YNiCu (Pmma)

The starting structure is a calculated one from the Alexandria database (agm005592043).

r2SCAN: meta-GGA DFT (our DFT code), gave the structure
HSE06: hybrid DFT (our DFT code), at the r2SCAN geometry
PBEsol: plane-wave DFT (our DFT code), relaxed for itself
MACE-MPA-0: machine-learned potential, relaxed for itself

Computing times, on virtual CPUs of a shared AMD EPYC server
Method | k-points | One run
r2SCAN (our DFT code) | 9×10×5 | 76 s on 1 CPU
r2SCAN (VASP) | 9×10×5 | not given
PBEsol (our DFT code) | 9×10×5 | 49 s on 1 CPU
r2SCAN (our DFT code, second run) | 9×10×5 | 46 s on 1 CPU
HSE06 (our DFT code) | 9×10×5 | 1.7 min on 16 CPUs
MACE-MPA-0 | n/a | under 1 s on 1 CPU
One run is the wall time to compute the 6-atom cell from scratch, at fixed geometry with those k-points, plus any analysis of its bands, orbitals and charges, which differs between methods.

The properties listed below are for a state with no moment on Ni. HSE06 tends to make a metal's bands too wide and its moments too large, so a GGA is often nearer to measurement. The density of states is a broadened average over interpolated bands, and can be 20% or more from the value at the Fermi level itself.

data_YNiCu
_symmetry_space_group_name_H-M 'Pmma'
_symmetry_Int_Tables_number 51
_cell_length_a 4.023
_cell_length_b 3.703
_cell_length_c 7.121
_cell_angle_alpha 90
_cell_angle_beta 90
_cell_angle_gamma 90
loop_
_atom_site_label
_atom_site_fract_x
_atom_site_fract_y
_atom_site_fract_z
Ni1 0.75 0.5 0.0799
Cu1 0.25 0.5 0.589
Y1 0.25 0 0.2344

At 0 K, PBEsol finds no imaginary vibration at the zone centre, though MACE-MPA-0 finds a vibration that is very soft or unstable.

Property | Method and value
Formation energy (eV/atom) | r2SCAN gives −0.299, PBEsol gives −0.299, MACE-MPA-0 gives −0.325
Volume per atom (Å³) | r2SCAN gives 17.68, PBEsol gives 17.20, MACE-MPA-0 gives 18.07
Bulk modulus (GPa) | PBEsol gives 98, MACE-MPA-0 gives 85
Density of states at E_F (states/eV per atom) | r2SCAN gives 0.62, HSE06 gives 0.44, PBEsol gives 0.65
Highest phonon at Γ (cm⁻¹) | PBEsol gives 265, MACE-MPA-0 gives 221

It has no band gap in r2SCAN, and the states at the Fermi level are mainly Y d and Ni d. It has none in HSE06 either.